Relaxed structures: LaY2AlC

In LaY2AlC, one La atom in 6 was replaced by Zr or Ba. All runs used one cell of 30 atoms, in which the atoms and the lattice relaxed.

LaY2AlC (P2/m), relaxed in r2SCAN:
{"group": "P2/m", "cell": {"a": 4.934, "b": 4.933, "c": 5.168, "beta": 90.01}, "sites": [["Al", "1e", 0.5, 0.5, 0], ["C", "1c", 0, 0, 0.5], ["La", "1a", 0, 0, 0], ["Y", "1f", 0, 0.5, 0.5], ["Y", "1g", 0.5, 0, 0.5]]}

LaY2AlC (P2/m), relaxed in PBEsol:
{"group": "P2/m", "cell": {"a": 4.877, "b": 4.878, "c": 5.074, "beta": 90.01}, "sites": [["Al", "1e", 0.5, 0.5, 0], ["C", "1c", 0, 0, 0.5], ["La", "1a", 0, 0, 0], ["Y", "1f", 0, 0.5, 0.5], ["Y", "1g", 0.5, 0, 0.5]]}

LaY2AlC (started in P2/m), relaxed in HSE06:
{"group": "Pmmm", "cell": {"a": 4.919, "b": 4.92, "c": 5.194}, "sites": [["Al", "1f", 0.5, 0.5, 0], ["C", "1c", 0, 0, 0.5], ["La", "1a", 0, 0, 0], ["Y", "1d", 0.5, 0, 0.5], ["Y", "1g", 0, 0.5, 0.5]]}

LaY2AlC (P2/m), relaxed in HSEsol:
{"group": "P2/m", "cell": {"a": 4.886, "b": 4.884, "c": 5.155, "beta": 90.01}, "sites": [["Al", "1e", 0.5, 0.5, 0], ["C", "1c", 0, 0, 0.5], ["La", "1a", 0, 0, 0], ["Y", "1f", 0, 0.5, 0.5], ["Y", "1g", 0.5, 0, 0.5]]}

Zr substituting for La in LaY2AlC (P2/m), 1 in 6, relaxed in r2SCAN:
{"group": "C2/m", "cell": {"a": 14.132, "b": 9.813, "c": 11.294, "beta": 110.26}, "sites": [["Al", "4h", 0, 0.2477, 0.5], ["Al", "8j", 0.1621, 0.2428, 0.1622], ["C", "4i", 0.0749, 0, 0.8504], ["C", "4i", 0.0837, 0.5, 0.8332], ["C", "4i", 0.2482, 0, 0.5039], ["La", "2b", 0, 0.5, 0], ["La", "4i", 0.1642, 0.5, 0.6639], ["La", "4i", 0.1674, 0, 0.673], ["Y", "4f", 0.25, 0.25, 0.5], ["Y", "4i", 0.0834, 0.5, 0.3328], ["Y", "4i", 0.0856, 0, 0.3286], ["Y", "4i", 0.2454, 0, 0.0093], ["Y", "8j", 0.08, 0.2492, 0.841], ["Zr", "2a", 0, 0, 0]]}

Zr substituting for La in LaY2AlC (P2/m), 1 in 6, relaxed in PBEsol:
{"group": "C2/m", "cell": {"a": 13.934, "b": 9.707, "c": 11.113, "beta": 109.93}, "sites": [["Al", "4h", 0, 0.2482, 0.5], ["Al", "8j", 0.1623, 0.2432, 0.162], ["C", "4i", 0.0753, 0, 0.8495], ["C", "4i", 0.0835, 0.5, 0.8331], ["C", "4i", 0.2485, 0, 0.5035], ["La", "2b", 0, 0.5, 0], ["La", "4i", 0.1655, 0.5, 0.6652], ["La", "4i", 0.1671, 0, 0.6733], ["Y", "4f", 0.25, 0.25, 0.5], ["Y", "4i", 0.0835, 0.5, 0.3332], ["Y", "4i", 0.0852, 0, 0.3289], ["Y", "4i", 0.2456, 0, 0.0077], ["Y", "8j", 0.0801, 0.2491, 0.8403], ["Zr", "2a", 0, 0, 0]]}

Zr substituting for La in LaY2AlC (P2/m), 1 in 6, relaxed in HSE06:
{"group": "C2/m", "cell": {"a": 14.128, "b": 9.786, "c": 11.309, "beta": 110.51}, "sites": [["Al", "4h", 0, 0.2477, 0.5], ["Al", "8j", 0.1625, 0.2432, 0.1624], ["C", "4i", 0.0744, 0, 0.8512], ["C", "4i", 0.0837, 0.5, 0.8332], ["C", "4i", 0.2481, 0, 0.5039], ["La", "2b", 0, 0.5, 0], ["La", "4i", 0.1636, 0.5, 0.6633], ["La", "4i", 0.1671, 0, 0.6724], ["Y", "4f", 0.25, 0.25, 0.5], ["Y", "4i", 0.0836, 0.5, 0.3325], ["Y", "4i", 0.086, 0, 0.3284], ["Y", "4i", 0.2455, 0, 0.0097], ["Y", "8j", 0.08, 0.2494, 0.8411], ["Zr", "2a", 0, 0, 0]]}

Zr substituting for La in LaY2AlC (P2/m), 1 in 6, relaxed in HSEsol:
{"group": "C2/m", "cell": {"a": 14.03, "b": 9.716, "c": 11.23, "beta": 110.52}, "sites": [["Al", "4h", 0, 0.2476, 0.5], ["Al", "8j", 0.1623, 0.2429, 0.1622], ["C", "4i", 0.0745, 0, 0.8511], ["C", "4i", 0.0838, 0.5, 0.8331], ["C", "4i", 0.2479, 0, 0.504], ["La", "2b", 0, 0.5, 0], ["La", "4i", 0.1639, 0.5, 0.6634], ["La", "4i", 0.1676, 0, 0.6733], ["Y", "4f", 0.25, 0.25, 0.5], ["Y", "4i", 0.0834, 0.5, 0.3327], ["Y", "4i", 0.0857, 0, 0.3289], ["Y", "4i", 0.2456, 0, 0.0096], ["Y", "8j", 0.0801, 0.2495, 0.8409], ["Zr", "2a", 0, 0, 0]]}

Ba substituting for La in LaY2AlC (P2/m), 1 in 6, relaxed in r2SCAN:
{"group": "C2/m", "cell": {"a": 14.376, "b": 9.876, "c": 11.555, "beta": 111.3}, "sites": [["Al", "4h", 0, 0.252, 0.5], ["Al", "8j", 0.1706, 0.2558, 0.1728], ["Ba", "2a", 0, 0, 0], ["C", "4i", 0.0837, 0.5, 0.8339], ["C", "4i", 0.0889, 0, 0.8228], ["C", "4i", 0.2493, 0.5, 0.5025], ["La", "2b", 0, 0.5, 0], ["La", "4i", 0.164, 0, 0.6602], ["La", "4i", 0.1659, 0.5, 0.6661], ["Y", "4f", 0.25, 0.25, 0.5], ["Y", "4i", 0.083, 0, 0.3321], ["Y", "4i", 0.0843, 0.5, 0.3311], ["Y", "4i", 0.2473, 0.5, 0.0065], ["Y", "8j", 0.0866, 0.2499, 0.8289]]}

Ba substituting for La in LaY2AlC (P2/m), 1 in 6, relaxed in PBEsol:
{"group": "C2/m", "cell": {"a": 14.163, "b": 9.764, "c": 11.355, "beta": 110.96}, "sites": [["Al", "4h", 0, 0.2522, 0.5], ["Al", "8j", 0.1703, 0.2554, 0.1719], ["Ba", "2a", 0, 0, 0], ["C", "4i", 0.0837, 0.5, 0.8338], ["C", "4i", 0.0888, 0, 0.8231], ["C", "4i", 0.2495, 0.5, 0.5022], ["La", "2b", 0, 0.5, 0], ["La", "4i", 0.1643, 0, 0.6604], ["La", "4i", 0.1655, 0.5, 0.6658], ["Y", "4f", 0.25, 0.25, 0.5], ["Y", "4i", 0.0831, 0, 0.3323], ["Y", "4i", 0.0839, 0.5, 0.3316], ["Y", "4i", 0.2475, 0.5, 0.0054], ["Y", "8j", 0.0862, 0.2501, 0.8298]]}

Ba substituting for La in LaY2AlC (P2/m), 1 in 6, relaxed in HSE06:
{"group": "C2/m", "cell": {"a": 14.403, "b": 9.846, "c": 11.612, "beta": 111.8}, "sites": [["Al", "4h", 0, 0.2518, 0.5], ["Al", "8j", 0.1708, 0.2561, 0.1734], ["Ba", "2a", 0, 0, 0], ["C", "4i", 0.0836, 0.5, 0.8339], ["C", "4i", 0.089, 0, 0.823], ["C", "4i", 0.2492, 0.5, 0.5024], ["La", "2b", 0, 0.5, 0], ["La", "4i", 0.1638, 0, 0.6603], ["La", "4i", 0.1662, 0.5, 0.6664], ["Y", "4f", 0.25, 0.25, 0.5], ["Y", "4i", 0.083, 0, 0.3318], ["Y", "4i", 0.0844, 0.5, 0.3311], ["Y", "4i", 0.2476, 0.5, 0.0065], ["Y", "8j", 0.0864, 0.2497, 0.829]]}

Ba substituting for La in LaY2AlC (P2/m), 1 in 6, relaxed in HSEsol:
{"group": "C2/m", "cell": {"a": 14.291, "b": 9.777, "c": 11.514, "beta": 111.7}, "sites": [["Al", "4h", 0, 0.2521, 0.5], ["Al", "8j", 0.1708, 0.2559, 0.1731], ["Ba", "2a", 0, 0, 0], ["C", "4i", 0.0836, 0.5, 0.8339], ["C", "4i", 0.089, 0, 0.8231], ["C", "4i", 0.2492, 0.5, 0.5024], ["La", "2b", 0, 0.5, 0], ["La", "4i", 0.1636, 0, 0.66], ["La", "4i", 0.1659, 0.5, 0.6662], ["Y", "4f", 0.25, 0.25, 0.5], ["Y", "4i", 0.0832, 0, 0.3314], ["Y", "4i", 0.0844, 0.5, 0.331], ["Y", "4i", 0.2476, 0.5, 0.0063], ["Y", "8j", 0.0864, 0.2497, 0.8292]]}
